Crystal record: MgCd2HgSSe3 (Pm)

MgCd2HgSSe3 was built from Cd3HgSSe3 (Amm2; itself made from CdSe by substitution) by replacing 33.3% of the Cd by Mg in an ordered pattern.

How was it computed?
We optimised the atoms and lattice with plane-wave HSE06 in our DFT code, keeping the symmetry. We then ran LDA+SOC (VASP) on the result. For comparison we relaxed it with r2SCAN (our DFT code).

Computing times, on virtual CPUs of a shared AMD EPYC server
Method | k-points | One run
HSE06 (our DFT code) | 6×4×4 | 2 min on 4 CPUs
r2SCAN (our DFT code) | 6×4×4 | 1.7 min on 1 CPU
LDA+SOC (VASP) | 6×4×4 | not given
LAK (VASP) | 6×4×4 | not given
DD-PBE0 (VASP) | 3×2×2 | not given
G0W0@r2SCAN (VASP) | 3×2×2 | not given
evGW0@PBEsol (VASP) | 3×2×2 | not given
One run is the wall time to compute the 8-atom cell from scratch, at fixed geometry with those k-points, plus any analysis of its bands, orbitals and charges, which differs between methods. One run of DD-PBE0 (VASP) leaves out the run for its permittivity.

The formation energy's elemental references include the S8 molecule.

Where are the atoms?
{"space_group": "Pm (No. 6)", "abc_angstrom": [7.367, 4.281, 7.393], "angles": [90, 109.27, 90], "sites": [["S", "1a", 0.8671, 0, 0.1231], ["Se", "1a", 0.377, 0, 0.6351], ["Se", "1b", 0.3812, 0.5, 0.1194], ["Se", "1b", 0.8748, 0.5, 0.6239], ["Mg", "1a", 0.5108, 0, 0.0054], ["Cd", "1a", 0.9973, 0, 0.4897], ["Cd", "1b", 0.4959, 0.5, 0.498], ["Hg", "1b", 0.9958, 0.5, 0.0055]]}

What does the calculation predict?
Method | Band gap (eV) | Formation energy (eV/atom) | Volume per atom (Å³) | Harmonic-mean electron mass (m_e)
HSE06 | 1.42 | −0.809 | 27.51 | n/a
r2SCAN | 0.94 | −0.815 | 27.45 | 0.111
LDA+SOC | 0.25 | n/a | n/a | n/a

In HSE06 the gap is direct. The self-consistent evGW0@PBEsol in the program VASP gives a band gap of 1.26 eV. SG4 in the program VASP disagrees on the formation energy, giving −0.591 eV/atom.

What is known of its stability?
At 0 K, HSE06 finds no imaginary vibration at the zone centre.